Computed properties of Bi2I5Br (P1)

This crystal was modelled from YBr3 (R-3) by replacing Y by Bi, then replacing 83.3% of the Br by I in an ordered pattern.

Method
The geometry is from r2SCAN+D3(BJ) (our DFT code, 500 eV cutoff). Values from the hybrid HSE06+D3(BJ) (our DFT code) and rVV10 (our DFT code) follow a separate relaxation.

Computing times, on virtual CPUs of a shared AMD EPYC server
Method | k-points | One run
r2SCAN+D3(BJ) (our DFT code) | 4×4×4 | 2.1 min on 1 CPU
rVV10 (our DFT code) | 4×4×4 | 88 s on 1 CPU
r2SCAN (VASP) | 4×4×4 | not given
SCAN+rVV10 (VASP) | 4×4×4 | not given
HISS (our DFT code) | 2×2×2 | 77 s on 1 CPU
HSE06+D3(BJ) (our DFT code) | 2×2×2 | 56 s on 1 CPU
One run is the wall time to compute the 8-atom cell from scratch, at fixed geometry with those k-points, plus any analysis of its bands, orbitals and charges, which differs between methods. Semilocal runs correct the energies, forces and stresses of HSE06+D3(BJ) (our DFT code) for a coarse k-mesh, and a single run's time leaves them out.

Spin-orbit coupling is left out of the properties listed below, though the crystal holds Bi and I. The formation energy's elemental references include the Br2 molecule and the I2 molecule. HSE06+D3(BJ) (our DFT code): In tests on layered crystals, this functional made a layer's own lattice about 1% too small, and put the layers about 3% too close. The HSE06+D3(BJ) k-mesh is coarse, which can put its gap about 0.05 eV off.

Structure
The crystal is triclinic (P1). Its primitive cell in extended XYZ format, in Å:
8
Lattice="3.741 2.1483 6.9293 -3.7708 2.1895 6.9326 0.0208 -4.3511 6.9349" pbc="T T T"
I 2.536 0.016 12.184
I -2.544 0.012 8.57
I -1.26 -2.155 12.159
I 1.216 2.19 8.572
I -1.306 2.188 12.211
Br 1.344 -2.306 8.742
Bi -0.027 -0.014 17.308
Bi 0.006 0.016 3.441

Bi has 1 Br at 2.90 to 2.92 and 5 I at 3.06 to 3.11 Å.

Properties
Property | r2SCAN+D3(BJ) | HSE06+D3(BJ) | rVV10
Band gap (eV) | 2.75 | 3.04 | 2.10
Formation energy (eV/atom) | −0.834 | −0.861 | −0.863
Volume per atom (Å³) | 42.44 | 39.23 | 41.84
Bulk modulus (GPa) | 11 | 15 | 14
Harmonic-mean electron mass (m_e) | 0.633 | 0.494 | 0.486
Harmonic-mean hole mass (m_e) | 1.06 | 0.80 | 1.08

In r2SCAN+D3(BJ) the gap is indirect; the valence edge is mainly I p; the conduction edge is mainly Bi p and I p.

Stability
At 0 K, rVV10 finds no imaginary vibration at the zone centre. Its r2SCAN+D3(BJ) energy of mixing from BiBr3 and BiI3 in the R-3 structure is +3 meV/atom.